Relaxed structures: ScGa2AlN4

Biaxial strain was applied to ScGa2AlN4 in the (0001) plane. Positive strain is tensile. Indices refer to the conventional cell of the ordered crystal (P3m1). The atoms and the rest of the lattice relaxed, so that the only stress is the imposed one.

ScGa2AlN4 (P3m1), relaxed in r2SCAN (VASP):
{"group": "P3m1", "cell": {"a": 3.241, "c": 10.481}, "sites": [["Al", "1a", 0, 0, 0.7429], ["Ga", "1a", 0, 0, 0.2588], ["Ga", "1c", "2/3", "1/3", 0.5041], ["N", "1a", 0, 0, 0.4464], ["N", "1a", 0, 0, 0.9218], ["N", "1c", "2/3", "1/3", 0.1992], ["N", "1c", "2/3", "1/3", 0.6922], ["Sc", "1c", "2/3", "1/3", 0.9946]]}

ScGa2AlN4 (P3m1), relaxed in PBEsol (Quantum ESPRESSO):
{"group": "P3m1", "cell": {"a": 3.236, "c": 10.44}, "sites": [["Al", "1a", 0, 0, 0.7435], ["Ga", "1a", 0, 0, 0.2576], ["Ga", "1c", "2/3", "1/3", 0.5038], ["N", "1a", 0, 0, 0.446], ["N", "1a", 0, 0, 0.9237], ["N", "1c", "2/3", "1/3", 0.1983], ["N", "1c", "2/3", "1/3", 0.6924], ["Sc", "1c", "2/3", "1/3", 0.9947]]}

ScGa2AlN4 (P3m1), relaxed in LDA (VASP):
{"group": "P3m1", "cell": {"a": 3.209, "c": 10.371}, "sites": [["Al", "1a", 0, 0, 0.743], ["Ga", "1a", 0, 0, 0.2579], ["Ga", "1c", "2/3", "1/3", 0.5035], ["N", "1a", 0, 0, 0.4459], ["N", "1a", 0, 0, 0.9232], ["N", "1c", "2/3", "1/3", 0.1992], ["N", "1c", "2/3", "1/3", 0.6917], ["Sc", "1c", "2/3", "1/3", 0.9955]]}

ScGa2AlN4 (P3m1), relaxed in OFR2 (VASP):
{"group": "P3m1", "cell": {"a": 3.238, "c": 10.464}, "sites": [["Al", "1a", 0, 0, 0.7433], ["Ga", "1a", 0, 0, 0.2582], ["Ga", "1c", "2/3", "1/3", 0.504], ["N", "1a", 0, 0, 0.446], ["N", "1a", 0, 0, 0.9228], ["N", "1c", "2/3", "1/3", 0.1986], ["N", "1c", "2/3", "1/3", 0.6922], ["Sc", "1c", "2/3", "1/3", 0.9949]]}

ScGa2AlN4 (P3m1), -1.5% biaxial strain in the (0001) plane, relaxed in r2SCAN (VASP):
{"group": "P3m1", "cell": {"a": 3.193, "c": 10.584}, "sites": [["Al", "1a", 0, 0, 0.7433], ["Ga", "1a", 0, 0, 0.26], ["Ga", "1c", "2/3", "1/3", 0.505], ["N", "1a", 0, 0, 0.4454], ["N", "1a", 0, 0, 0.9203], ["N", "1c", "2/3", "1/3", 0.1987], ["N", "1c", "2/3", "1/3", 0.6909], ["Sc", "1c", "2/3", "1/3", 0.9965]]}

ScGa2AlN4 (P3m1), -1.5% biaxial strain in the (0001) plane, relaxed in PBEsol (Quantum ESPRESSO):
{"group": "P3m1", "cell": {"a": 3.187, "c": 10.551}, "sites": [["Al", "1a", 0, 0, 0.7439], ["Ga", "1a", 0, 0, 0.259], ["Ga", "1c", "2/3", "1/3", 0.5047], ["N", "1a", 0, 0, 0.445], ["N", "1a", 0, 0, 0.9221], ["N", "1c", "2/3", "1/3", 0.1978], ["N", "1c", "2/3", "1/3", 0.691], ["Sc", "1c", "2/3", "1/3", 0.9967]]}

ScGa2AlN4 (P3m1), -1.5% biaxial strain in the (0001) plane, relaxed in LDA (VASP):
{"group": "P3m1", "cell": {"a": 3.161, "c": 10.481}, "sites": [["Al", "1a", 0, 0, 0.7434], ["Ga", "1a", 0, 0, 0.2593], ["Ga", "1c", "2/3", "1/3", 0.5044], ["N", "1a", 0, 0, 0.4449], ["N", "1a", 0, 0, 0.9216], ["N", "1c", "2/3", "1/3", 0.1987], ["N", "1c", "2/3", "1/3", 0.6902], ["Sc", "1c", "2/3", "1/3", 0.9975]]}

ScGa2AlN4 (P3m1), -1.5% biaxial strain in the (0001) plane, relaxed in OFR2 (VASP):
{"group": "P3m1", "cell": {"a": 3.189, "c": 10.573}, "sites": [["Al", "1a", 0, 0, 0.7436], ["Ga", "1a", 0, 0, 0.2595], ["Ga", "1c", "2/3", "1/3", 0.5049], ["N", "1a", 0, 0, 0.445], ["N", "1a", 0, 0, 0.9213], ["N", "1c", "2/3", "1/3", 0.1981], ["N", "1c", "2/3", "1/3", 0.6908], ["Sc", "1c", "2/3", "1/3", 0.9968]]}

ScGa2AlN4 (P3m1), -3% biaxial strain in the (0001) plane, relaxed in r2SCAN (VASP):
{"group": "P3m1", "cell": {"a": 3.144, "c": 10.682}, "sites": [["Al", "1a", 0, 0, 0.7437], ["Ga", "1a", 0, 0, 0.2612], ["Ga", "1c", "2/3", "1/3", 0.5058], ["N", "1a", 0, 0, 0.4444], ["N", "1a", 0, 0, 0.9189], ["N", "1c", "2/3", "1/3", 0.1981], ["N", "1c", "2/3", "1/3", 0.6897], ["Sc", "1c", "2/3", "1/3", 0.9982]]}

ScGa2AlN4 (P3m1), -3% biaxial strain in the (0001) plane, relaxed in PBEsol (Quantum ESPRESSO):
{"group": "P3m1", "cell": {"a": 3.139, "c": 10.655}, "sites": [["Al", "1a", 0, 0, 0.7443], ["Ga", "1a", 0, 0, 0.2604], ["Ga", "1c", "2/3", "1/3", 0.5056], ["N", "1a", 0, 0, 0.4439], ["N", "1a", 0, 0, 0.9206], ["N", "1c", "2/3", "1/3", 0.1971], ["N", "1c", "2/3", "1/3", 0.6896], ["Sc", "1c", "2/3", "1/3", 0.9984]]}

ScGa2AlN4 (P3m1), -3% biaxial strain in the (0001) plane, relaxed in LDA (VASP):
{"group": "P3m1", "cell": {"a": 3.113, "c": 10.586}, "sites": [["Al", "1a", 0, 0, 0.7439], ["Ga", "1a", 0, 0, 0.2607], ["Ga", "1c", "2/3", "1/3", 0.5054], ["N", "1a", 0, 0, 0.4438], ["N", "1a", 0, 0, 0.9201], ["N", "1c", "2/3", "1/3", 0.198], ["N", "1c", "2/3", "1/3", 0.6888], ["Sc", "1c", "2/3", "1/3", 0.9992]]}

ScGa2AlN4 (P3m1), -3% biaxial strain in the (0001) plane, relaxed in OFR2 (VASP):
{"group": "P3m1", "cell": {"a": 3.141, "c": 10.674}, "sites": [["Al", "1a", 0, 0, 0.744], ["Ga", "1a", 0, 0, 0.2609], ["Ga", "1c", "2/3", "1/3", 0.5057], ["N", "1a", 0, 0, 0.444], ["N", "1a", 0, 0, 0.9198], ["N", "1c", "2/3", "1/3", 0.1976], ["N", "1c", "2/3", "1/3", 0.6894], ["Sc", "1c", "2/3", "1/3", 0.9986]]}

ScGa2AlN4 (P3m1), -4.5% biaxial strain in the (0001) plane, relaxed in r2SCAN (VASP):
{"group": "P3m1", "cell": {"a": 3.095, "c": 10.779}, "sites": [["Al", "1a", 0, 0, 0.7442], ["Ga", "1a", 0, 0, 0.2624], ["Ga", "1c", "2/3", "1/3", 0.5069], ["N", "1a", 0, 0, 0.4434], ["N", "1a", 0, 0, 0.9176], ["N", "1c", "2/3", "1/3", 0.1973], ["N", "1c", "2/3", "1/3", 0.6886], ["Sc", "1c", "2/3", "1/3", 0.9997]]}

ScGa2AlN4 (P3m1), -4.5% biaxial strain in the (0001) plane, relaxed in PBEsol (Quantum ESPRESSO):
{"group": "P3m1", "cell": {"a": 3.09, "c": 10.754}, "sites": [["Al", "1a", 0, 0, 0.7448], ["Ga", "1a", 0, 0, 0.2617], ["Ga", "1c", "2/3", "1/3", 0.5066], ["N", "1a", 0, 0, 0.4429], ["N", "1a", 0, 0, 0.9192], ["N", "1c", "2/3", "1/3", 0.1963], ["N", "1c", "2/3", "1/3", 0.6883], ["Sc", "1c", "2/3", "1/3", 0.0001]]}

ScGa2AlN4 (P3m1), -4.5% biaxial strain in the (0001) plane, relaxed in LDA (VASP):
{"group": "P3m1", "cell": {"a": 3.065, "c": 10.685}, "sites": [["Al", "1a", 0, 0, 0.7444], ["Ga", "1a", 0, 0, 0.2621], ["Ga", "1c", "2/3", "1/3", 0.5064], ["N", "1a", 0, 0, 0.4428], ["N", "1a", 0, 0, 0.9186], ["N", "1c", "2/3", "1/3", 0.1972], ["N", "1c", "2/3", "1/3", 0.6876], ["Sc", "1c", "2/3", "1/3", 0.0008]]}

ScGa2AlN4 (P3m1), -4.5% biaxial strain in the (0001) plane, relaxed in OFR2 (VASP):
{"group": "P3m1", "cell": {"a": 3.092, "c": 10.77}, "sites": [["Al", "1a", 0, 0, 0.7445], ["Ga", "1a", 0, 0, 0.2622], ["Ga", "1c", "2/3", "1/3", 0.5066], ["N", "1a", 0, 0, 0.443], ["N", "1a", 0, 0, 0.9185], ["N", "1c", "2/3", "1/3", 0.1969], ["N", "1c", "2/3", "1/3", 0.6882], ["Sc", "1c", "2/3", "1/3", 0.0002]]}

ScGa2AlN4 (P3m1), -4.5% biaxial strain in the (0001) plane, other dimensions held, relaxed in r2SCAN (VASP):
{"group": "P3m1", "cell": {"a": 3.095, "c": 10.481}, "sites": [["Al", "1a", 0, 0, 0.7434], ["Ga", "1a", 0, 0, 0.2611], ["Ga", "1c", "2/3", "1/3", 0.506], ["N", "1a", 0, 0, 0.4443], ["N", "1a", 0, 0, 0.9186], ["N", "1c", "2/3", "1/3", 0.1981], ["N", "1c", "2/3", "1/3", 0.6897], ["Sc", "1c", "2/3", "1/3", 0.9988]]}

ScGa2AlN4 (P3m1), -4.5% biaxial strain in the (0001) plane, other dimensions held, relaxed in PBEsol (Quantum ESPRESSO):
{"group": "P3m1", "cell": {"a": 3.09, "c": 10.44}, "sites": [["Al", "1a", 0, 0, 0.744], ["Ga", "1a", 0, 0, 0.2602], ["Ga", "1c", "2/3", "1/3", 0.5056], ["N", "1a", 0, 0, 0.4438], ["N", "1a", 0, 0, 0.9204], ["N", "1c", "2/3", "1/3", 0.1973], ["N", "1c", "2/3", "1/3", 0.6896], ["Sc", "1c", "2/3", "1/3", 0.9991]]}

ScGa2AlN4 (P3m1), -4.5% biaxial strain in the (0001) plane, other dimensions held, relaxed in LDA (VASP):
{"group": "P3m1", "cell": {"a": 3.065, "c": 10.371}, "sites": [["Al", "1a", 0, 0, 0.7436], ["Ga", "1a", 0, 0, 0.2605], ["Ga", "1c", "2/3", "1/3", 0.5054], ["N", "1a", 0, 0, 0.4437], ["N", "1a", 0, 0, 0.9198], ["N", "1c", "2/3", "1/3", 0.1982], ["N", "1c", "2/3", "1/3", 0.6889], ["Sc", "1c", "2/3", "1/3", 0.9999]]}

ScGa2AlN4 (P3m1), -4.5% biaxial strain in the (0001) plane, other dimensions held, relaxed in OFR2 (VASP):
{"group": "P3m1", "cell": {"a": 3.092, "c": 10.464}, "sites": [["Al", "1a", 0, 0, 0.7437], ["Ga", "1a", 0, 0, 0.2606], ["Ga", "1c", "2/3", "1/3", 0.5058], ["N", "1a", 0, 0, 0.4439], ["N", "1a", 0, 0, 0.9196], ["N", "1c", "2/3", "1/3", 0.1977], ["N", "1c", "2/3", "1/3", 0.6895], ["Sc", "1c", "2/3", "1/3", 0.9993]]}
